Cd3Ga8 (Immm)

This crystal was modelled from Ca3Ga8 (Immm) by replacing Ca by Cd.

How was it computed?
Structure relaxed by r2SCAN in a DFT program. Relaxed separately: PBEsol, the machine-learned potential PET-OMat-S and r2SCAN+rVV10.

Computing times, on virtual CPUs of a shared Intel Xeon (Granite Rapids) server
Method | k-points | One run
r2SCAN | 7×7×7 | 4.6 min on 1 CPU
PBEsol | 7×7×7 | 82 s on 1 CPU
r2SCAN+rVV10 | 7×7×7 | 2.8 min on 2 CPUs
PET-OMat-S | n/a | under 1 s on 1 CPU
One run is the wall time to compute the 11-atom cell from scratch, at fixed geometry with those k-points, plus any analysis of its bands, orbitals and charges, which differs between methods.

A machine-learned potential finds that this structure, once disturbed, distorts and gains at least 47 meV per atom. The density of states is a broadened average over interpolated bands, and can be 20% or more from the value at the Fermi level itself.

Where are the atoms?
{"space_group": "Immm (No. 71)", "abc_angstrom": [4.016, 4.221, 26.471], "angles": [90, 90, 90], "sites": [["Cd", "2a", 0, 0, 0], ["Cd", "4j", 0, 0.5, 0.1364], ["Ga", "4i", 0, 0, 0.2536], ["Ga", "4i", 0, 0, 0.4537], ["Ga", "4j", 0.5, 0, 0.0949], ["Ga", "4j", 0.5, 0, 0.1881]]}

What does the calculation predict?
Property | Method and value
Formation energy (eV/atom) | r2SCAN gives 0.114, PBEsol gives 0.097, PET-OMat-S gives 0.096
Volume per atom (Å³) | r2SCAN gives 20.40, PBEsol gives 19.84, PET-OMat-S gives 21.72, r2SCAN+rVV10 gives 19.96
Density of states within 0.4 eV of E_F (states/eV per atom) | r2SCAN gives 0.34, PBEsol gives 0.36, r2SCAN+rVV10 gives 0.33

It has no band gap in r2SCAN.

What is known of its stability?
At 0 K, PET-OMat-S finds it unstable, with imaginary vibration at the zone centre (down to 52i cm⁻¹). In r2SCAN it is unstable against its elements.